RbLiMnO3 (Cmcm)

The starting structure is that of CsNaTiO3 (Cmcm), with Ti replaced by Mn, Cs replaced by Rb, and Na replaced by Li.

Method
VASP relaxed the atoms and the lattice in PBE+U, with PBE PAW potentials (Li_sv, O, Mn_pv, Rb_sv), a 520 eV cutoff, Gaussian smearing of 0.05 eV, U = 3.9 eV on Mn d and 4×4×2 k-points along the computed cell's own vectors. r2SCAN was run once at that geometry, with no U, from the same starting spins. The spins are collinear and spin–orbit coupling is left out, so no moment has an orbital part. An atom's moment is the part within a sphere round it, so the atoms' moments needn't add up to the cell's. In a test, such moments on V to Ni lay typically 0.2 to 0.4 μB from measured ordered moments. In a test, a search of spin orders like the one below ended with antiparallel spins for three in four known antiferromagnets, and with parallel ones for seven in eight ferromagnets.

Computing times, on virtual CPUs of a shared Intel Xeon server
Method | k-points | Work | Runs | Total CPU time
PBE+U (VASP) | 4×4×2 | 1 cell of 24 atoms, relaxed | 8 | 2.5 h
r2SCAN (VASP) | 4×4×2 | 1 cell of 24 atoms, fixed geometry | 1 | 58 min
A total includes any relaxation, mostly from another method's geometry, and further runs for band edges, spin states, other properties or references, whose cells and meshes can differ.

The PBE+U formation energy is against the pure elements, each relaxed by the same method but with no U on Mn. It includes the fitted corrections of Wang et al. (2021) that the Materials Project uses: −0.687 eV for each O and −1.668 eV for each Mn. In a test on known compounds, such values lay typically 0.05 eV per atom from measured enthalpies, and over 0.18 in one case of ten. It doesn't show whether the crystal is stable against other compounds.

Structure
The crystal is orthorhombic (Cmcm). Its 24-atom cell in extended XYZ format, in Å:
24
Lattice="0 0 5.4854 2.81 -5.1124 0 8.4301 5.1124 0" pbc="T T T"
Li 2.81 -0.79 4.114
Li 2.81 0.79 1.371
Li 8.43 -0.79 4.114
Li 8.43 0.79 1.371
O 2.81 -2.896 4.114
O 1.283 0 2.743
O 4.337 0 0
O 1.283 0 0
O 4.337 0 2.743
O 5.62 -2.216 1.371
O 5.62 2.216 4.114
O 6.903 0 2.743
O 9.957 0 0
O 6.903 0 0
O 9.957 0 2.743
O 8.43 2.896 1.371
Mn 2.81 -4.667 4.114
Mn 5.62 -0.446 1.371
Mn 5.62 0.446 4.114
Mn 8.43 4.667 1.371
Rb 2.81 -2.324 1.371
Rb 5.62 -2.789 4.114
Rb 5.62 2.789 1.371
Rb 8.43 2.324 4.114

Spin moments in μB, in the same order of atoms:
PBE+U: 0.00 0.00 0.00 0.00 0.02 0.00 0.00 0.00 0.00 0.02 −0.02 0.00 0.00 0.00 0.00 −0.02 2.96 2.96 −2.96 −2.96 0.00 0.00 0.00 0.00
r2SCAN: 0.00 0.00 0.00 0.00 0.10 0.00 0.00 0.00 0.00 0.10 −0.10 0.00 0.00 0.00 0.00 −0.10 2.70 2.70 −2.70 −2.70 0.00 0.00 0.00 0.00

Results
Net spin moment of the 24-atom cell: PBE+U gives 0.00 μB, r2SCAN gives 0.00 μB
Formation energy: PBE+U gives −1.896 eV/atom
Volume: PBE+U gives 13.13 Å³ per atom

In PBE+U the state given has antiparallel spins that cancel, and a gap at the computed k-points. Its spins started with sizes of 5 μB on Mn. The cell was doubled to hold this order. The crystal was first relaxed from a start with parallel spins, and two other patterns of signs were then tried at that geometry. The lower lay 2 meV per atom of Mn below the first state, so it was relaxed in its turn and is the one given. The first had parallel spins, with a net moment of 12.00 μB for this cell. So small a difference leaves the true order open. The relaxation kept the symmetry of the atoms and their starting spins. Any distortions of under 0.02 Å were then averaged out.